Relaxed structures: Sr2N

Films of Sr2N with (11-20) faces were cut to different thicknesses. Each has the bulk's composition, and bare surfaces. The in-plane lattice was held at the bulk's, and all atoms relaxed.

The (11-20) surface of Sr2N (R-3m), 3.9 Å film, relaxed in PBE (Quantum ESPRESSO):
6
Lattice="7.3238 0.0019 0 -2.0252 6.3529 0 0 0 14.9283" pbc="T T F"
Sr 0.746 1.975 6.412
Sr 4.552 4.38 6.412
N 0 0 7.476
N -1.013 3.176 7.452
Sr 5.565 1.204 8.516
Sr -0.266 5.151 8.516

The (11-20) surface of Sr2N (R-3m), 5.8 Å film, relaxed in PBE (Quantum ESPRESSO):
9
Lattice="7.3238 0.0019 0 -2.0252 6.3529 0 0 0 16.8566" pbc="T T F"
Sr 0.763 1.71 6.494
Sr 4.535 4.645 6.494
N -1.013 3.176 6.828
N 0 0 8.428
Sr 5.27 1.628 8.428
Sr 0.028 4.727 8.428
N -1.013 3.176 10.029
Sr 0.763 1.71 10.363
Sr 4.535 4.645 10.363

The (11-20) surface of Sr2N (R-3m), 7.7 Å film, relaxed in PBE (Quantum ESPRESSO):
12
Lattice="7.3238 0.0019 0 -2.0252 6.3529 0 0 0 18.785" pbc="T T F"
Sr 0.721 1.748 6.427
Sr 4.578 4.606 6.427
N -1.013 3.176 7.098
N 0 0 8.079
Sr 5.336 1.556 8.54
Sr -0.037 4.799 8.54
Sr 0.975 1.622 10.245
Sr 4.323 4.732 10.245
N -1.013 3.176 10.706
N 0 0 11.686
Sr 5.591 1.43 12.358
Sr -0.292 4.925 12.358

The (11-20) surface of Sr2N (R-3m), 9.6 Å film, relaxed in PBE (Quantum ESPRESSO):
15
Lattice="7.3238 0.0019 0 -2.0252 6.3529 0 0 0 20.7133" pbc="T T F"
Sr 0.766 1.707 6.473
Sr 4.533 4.648 6.473
N -1.013 3.176 6.897
N 0 0 8.302
Sr 5.293 1.65 8.448
Sr 0.005 4.705 8.448
Sr 0.909 1.528 10.357
N -1.013 3.176 10.357
Sr 4.39 4.827 10.357
Sr 5.293 1.65 12.265
Sr 0.005 4.705 12.265
N 0 0 12.411
N -1.013 3.176 13.817
Sr 0.766 1.707 14.24
Sr 4.533 4.648 14.24
